AgLaPtAu (R3m)

AgLaPtAu was derived from MgLaPtAu (R3m) by replacing Mg by Ag.

How was it computed?
Our DFT code relaxed the cell in r2SCAN, with our DFT code's soft PAW datasets, plane waves to 500 eV, Gaussian smearing of 0.1 eV. A copy was also relaxed with PBEsol (our DFT code).

Computing times, on virtual CPUs of a shared AMD EPYC server
Method | k-points | One run
r2SCAN (our DFT code) | 10×10×10 | 72 s on 1 CPU
PBEsol (our DFT code) | 10×10×10 | 39 s on 1 CPU
revTPSS (VASP) | 10×10×10 | not given
HSE06 (our DFT code) | 8×8×8 | 54 s on 6 CPUs
HSE12s (our DFT code) | 8×8×8 | 58 s on 6 CPUs
One run is the wall time to compute the 4-atom cell from scratch, at fixed geometry with those k-points, plus any analysis of its bands, orbitals and charges, which differs between methods.

The plasma energy is the unscreened one, from the bands' slopes on the Fermi surface, which was sampled on a fine grid of its own, and not on the k-mesh. It is not the plasmon's energy, which is shifted by transitions between bands. Among metals that have been measured, Drude fits to optical data mostly come within 10% of such values for simple and noble metals. They are up to about 40% lower for transition metals and their compounds, and lower still for strongly correlated ones. The mean over directions is a root mean square, and can be far from the value in any one direction: here the values in the basal plane and along c differ by a factor of up to 1.8. Spin-orbit coupling can matter with Au and Pt: in tests on metals with 5d elements, it lowered the plasma energy by 5% typically and 17% at most. The resistivity is only the part that phonons cause in a perfect, ordered crystal, by the Boltzmann equation with harmonic phonons and no thermal expansion. In tests, half of 74 compounds measured 1.1 to 2 times r2SCAN's value, or 1.2 to 2.1 times PBEsol's, in part from their defects. A quarter measured more, carbides often several times as much, and a few about a third less than was computed. Spin-orbit coupling is left out, and can matter with Au or Pt: in tests with Ta, W, Re, Ir and Pt, leaving it out put the resistivity 4 to 36% low. The mean over directions is the inverse of the mean conductivity, and is near a polycrystal's value.

Where are the atoms?
The crystal is trigonal (R3m). Its primitive cell in POSCAR format:
AgLaPtAu
1.0
2.3228 1.3411 4.7834
-2.3228 1.3411 4.7834
0 -2.6822 4.7834
Ag La Pt Au
1 1 1 1
Direct
0.5099 0.5099 0.5099
0.9997 0.9997 0.9997
0.2168 0.2168 0.2168
0.7838 0.7838 0.7838

What does the calculation predict?
Property | r2SCAN | PBEsol
Formation energy (eV/atom) | −0.694 | −0.579
Volume per atom (Å³) | 22.35 | 21.57
Resistivity from phonons at 300 K (mean over directions), in μΩ cm | 21.0 | 22.3
Drude plasma energy (mean over directions), in eV | 4.36 | 4.50

It has no band gap in r2SCAN. It has none in HSE06 or HSE12s either.

What is known of its stability?
At 0 K, r2SCAN finds no imaginary vibration in a supercell of 256 atoms.